Relaxed structures: Ni3CuAl4

One point defect at a time was put into Ni3CuAl4: Al vacancy; Cu vacancy; O interstitial. The perfect cell has 32 atoms. Its lattice was held, and the atoms relaxed.

Ni3CuAl4 (Im-3m), relaxed in r2SCAN:
{"group": "Im-3m", "cell": {"a": 5.767}, "sites": [["Al", "8c", 0.25, 0.25, 0.25], ["Cu", "2a", 0, 0, 0], ["Ni", "6b", 0, 0, 0.5]]}

Ni3CuAl4 (Im-3m), relaxed in PBEsol:
{"group": "Im-3m", "cell": {"a": 5.764}, "sites": [["Al", "8c", 0.25, 0.25, 0.25], ["Cu", "2a", 0, 0, 0], ["Ni", "6b", 0, 0, 0.5]]}

A neutral Al vacancy in Ni3CuAl4 (Im-3m), 32-atom cell, relaxed in r2SCAN:
{"group": "R-3m", "cell": {"a": 8.156, "c": 19.978}, "sites": [["Al", "3b", 0, 0, 0.5], ["Al", "6c", 0, 0, 0.2477], ["Al", "9d", 0, 0.5, 0.5], ["Al", "9e", 0, 0.5, 0], ["Al", "18h", 0.001, 0.5005, 0.7487], ["Cu", "6c", 0, 0, 0.1172], ["Cu", "6c", 0, 0, 0.374], ["Ni", "18h", 0.0007, 0.5004, 0.1251], ["Ni", "18h", 0.0034, 0.5017, 0.376]]}

A neutral Al vacancy in Ni3CuAl4 (Im-3m), 32-atom cell, relaxed in PBEsol:
{"group": "R-3m", "cell": {"a": 8.151, "c": 19.967}, "sites": [["Al", "3b", 0, 0, 0.5], ["Al", "6c", 0, 0, 0.2474], ["Al", "9d", 0, 0.5, 0.5], ["Al", "9e", 0, 0.5, 0], ["Al", "18h", 0.0016, 0.5008, 0.7483], ["Cu", "6c", 0, 0, 0.1166], ["Cu", "6c", 0, 0, 0.3739], ["Ni", "18h", 0.0013, 0.5007, 0.1252], ["Ni", "18h", 0.0039, 0.5019, 0.3761]]}

A neutral Cu vacancy in Ni3CuAl4 (Im-3m), 32-atom cell, relaxed in r2SCAN:
{"group": "Fm-3m", "cell": {"a": 11.534}, "sites": [["Al", "32f", 0.1214, 0.1214, 0.1214], ["Al", "32f", 0.1256, 0.1256, 0.3744], ["Cu", "4b", 0, 0, 0.5], ["Cu", "8c", 0.25, 0.25, 0.25], ["Ni", "24d", 0, 0.25, 0.25], ["Ni", "24e", 0, 0, 0.2519]]}

A neutral Cu vacancy in Ni3CuAl4 (Im-3m), 32-atom cell, relaxed in PBEsol:
{"group": "Fm-3m", "cell": {"a": 11.528}, "sites": [["Al", "32f", 0.1212, 0.1212, 0.1212], ["Al", "32f", 0.1257, 0.1257, 0.3743], ["Cu", "4b", 0, 0, 0.5], ["Cu", "8c", 0.25, 0.25, 0.25], ["Ni", "24d", 0, 0.25, 0.25], ["Ni", "24e", 0, 0, 0.2521]]}

A neutral O interstitial in Ni3CuAl4 (Im-3m), 32-atom cell, relaxed in r2SCAN:
33
Lattice="0 -5.7671 5.7671 -5.7671 0 5.7671 -5.7671 0 -5.7671" pbc="T T T"
Ni -5.767 -0.1 -2.79
Al -7.23 -1.44 -1.461
Al -4.304 -1.44 -1.461
Ni -5.767 -2.753 -0.16
Ni -8.634 -2.857 0.019
Ni -2.9 -2.857 0.019
Ni -8.666 -0.001 -0.035
Cu -5.767 -0.026 -0.021
Ni -2.869 -0.001 -0.035
Al -7.431 -4.391 1.408
Al -4.103 -4.391 1.408
Al -10.102 -1.447 1.445
Al -7.237 -1.375 1.446
Al -4.297 -1.375 1.446
Al -1.432 -1.447 1.445
O -5.767 -3.892 1.501
Ni -8.618 -5.748 2.912
Ni -2.916 -5.748 2.912
Cu -8.636 -2.875 2.864
Cu -2.898 -2.875 2.864
Ni -5.767 -0.007 2.904
Ni -5.767 -2.709 3.079
Al -10.086 -4.313 4.299
Al -1.448 -4.313 4.299
Al -7.259 -1.428 4.335
Al -4.275 -1.428 4.335
Al -7.211 -4.309 4.358
Al -4.323 -4.309 4.358
Cu -5.767 -0.098 5.673
Ni -5.767 -2.859 5.758
Al -7.169 -4.319 7.204
Al -4.365 -4.319 7.204
Ni -5.767 -2.896 8.649

A neutral O interstitial in Ni3CuAl4 (Im-3m), 32-atom cell, relaxed in PBEsol:
33
Lattice="0 -5.7639 5.7639 -5.7639 0 5.7639 -5.7639 0 -5.7639" pbc="T T T"
Ni -5.764 -0.114 -2.807
Al -7.252 -1.437 -1.477
Al -4.276 -1.437 -1.477
Ni -5.764 -2.728 -0.243
Ni -8.628 -2.872 0.032
Ni -2.9 -2.872 0.032
Cu -5.764 -0.051 -0.022
Al -7.36 -4.418 1.42
Al -4.168 -4.418 1.42
Al -10.091 -1.452 1.447
Al -1.437 -1.452 1.447
Al -7.231 -1.388 1.446
Al -4.297 -1.388 1.446
O -5.764 -3.657 1.464
Ni -8.621 -5.739 2.909
Ni -2.907 -5.739 2.909
Cu -8.619 -2.893 2.852
Cu -2.909 -2.893 2.852
Ni -5.764 -0.021 2.897
Ni -5.764 -2.701 3.145
Al -10.083 -4.317 4.302
Al -1.444 -4.317 4.302
Al -7.268 -1.424 4.349
Al -4.26 -1.424 4.349
Al -7.197 -4.316 4.351
Al -4.331 -4.316 4.351
Ni -8.655 -5.756 5.734
Ni -2.873 -5.756 5.734
Cu -5.764 -0.102 5.697
Ni -5.764 -2.865 5.767
Al -7.175 -4.328 7.198
Al -4.353 -4.328 7.198
Ni -5.764 -2.905 8.639
